Relaxed structures: CdCr2O4

In CdCr2O4, the spins of the Cr atoms were started parallel, alternating in sign from one plane of Cr to the next, or absent. The atoms, the lattice and the sizes of the moments relaxed in each state.

CdCr2O4 (Fd-3m), spins ferromagnetic, relaxed in PBEsol (VASP):
{"group": "Fd-3m", "origin": 2, "cell": {"a": 8.589}, "sites": [["Cd", "8b", 0.125, 0.125, 0.625], ["Cr", "16c", 0, 0, 0], ["O", "32e", 0.0192, 0.0192, 0.2308]]}

CdCr2O4 (started in Fd-3m), spins alternating (001) planes, relaxed in PBEsol (VASP):
{"group": "I4_1/amd", "origin": 2, "cell": {"a": 6.105, "c": 8.445}, "sites": [["Cd", "4a", 0, 0.25, 0.875], ["Cr", "8d", 0, 0, 0.5], ["O", "16h", 0, 0.0411, 0.2656]]}

CdCr2O4 (Fd-3m), no spin, relaxed in PBEsol (VASP):
{"group": "Fd-3m", "origin": 2, "cell": {"a": 8.475}, "sites": [["Cd", "8b", 0.125, 0.125, 0.625], ["Cr", "16c", 0, 0, 0], ["O", "32e", 0.0196, 0.0196, 0.2304]]}
